Tetragonal Cu2CoBr4 from first principles

The starting structure is a calculated one, made by putting other elements into a structure from the Materials Project or the Crystallography Open Database and relaxing it with the learned potential PET-OMat.

How was it computed?
Our DFT code relaxed the cell in HSE06, with our DFT code's soft PAW datasets, plane waves to 420 eV, Gaussian smearing of 0.02 eV. A copy was also relaxed with r2SCAN (our DFT code) and the machine-learned potential MACE-MPA-0.

Computing times, on virtual CPUs of a shared AMD EPYC server
Method | k-points | One run
HSE06 (our DFT code) | 7×7×7 | 72 s on 12 CPUs
HSE06 (VASP) | 3×3×3 | not given
r2SCAN (our DFT code) | 7×7×7 | 1.9 min on 2 CPUs
r2SCAN+rVV10 (our DFT code) | 7×7×7 | 66 s on 1 CPU
HISS (our DFT code) | 3×3×3 | 1.7 min on 1 CPU
G0W0@r2SCAN (VASP) | 4×4×4 | not given
MACE-MPA-0 | n/a | under 1 s on 1 CPU
PBEsol+DMFT (w2dynamics) | 6×6×6 | not given
One run is the wall time to compute the 7-atom cell from scratch, at fixed geometry with those k-points, plus any analysis of its bands, orbitals and charges, which differs between methods. Semilocal runs correct the energies, forces and stresses of HSE06 (VASP) and HISS (our DFT code) for a coarse k-mesh, and a single run's time leaves them out. DMFT's k-points and times are for primitive cells, which can have fewer atoms, and one run covers its bands and all the iterations of its loop.

The formation energy's elemental references include the Br2 molecule. Bulk Cu2CoBr4 was computed with parallel spins. At its relaxed geometry under PBEsol, the lower of two antiparallel starts ends within 15 meV per magnetic atom, so the true order is left open.

Where are the atoms?
The crystal is tetragonal (I-42m). Its primitive cell in fractional coordinates:
a, b, c = 6.9, 6.9, 6.9 Å; α, β, γ = 130.35°, 130.35°, 72.85°
Co 0 0 0
Cu 0.25 0.75 0.5
Cu 0.75 0.25 0.5
Br 0.8792 0.3683 0
Br 0.6317 0.6317 0.5109
Br 0.3683 0.8792 0
Br 0.1208 0.1208 0.4891

What is known of its stability?
At 0 K, PBEsol in our DFT code finds no imaginary vibration at the zone centre.

What does the calculation predict?
Property | Method and value
Band gap (eV) | HSE06 gives 2.78, r2SCAN gives 1.00
Formation energy (eV/atom) | HSE06 gives −0.776, r2SCAN gives −0.590, MACE-MPA-0 gives −0.430
Spin moment per atom (μB) | HSE06 gives 0.43, r2SCAN gives 0.43
Volume per atom (Å³) | HSE06 gives 26.62, r2SCAN gives 25.08, MACE-MPA-0 gives 26.35
Bulk modulus (GPa) | MACE-MPA-0 gives 18

In HSE06 the valence edge is mainly Cu d and Br p. The hybrid HISS in our DFT code disagrees on the band gap, giving 3.63 eV. Dynamical mean-field theory (PBEsol+DMFT in w2dynamics; U = 8.1 eV and J = 0.88 eV on Co d; a static U of 3 eV on Br p) describes the paramagnet at 600 K. Such results depend on U and J, and a gap is typically 0.6 eV off. The paramagnet is an insulator, whose states are 3% Co d just below the gap and 0% just above. It has a gap of about 2.2 eV and unscreened d moments of up to 2.9 μB.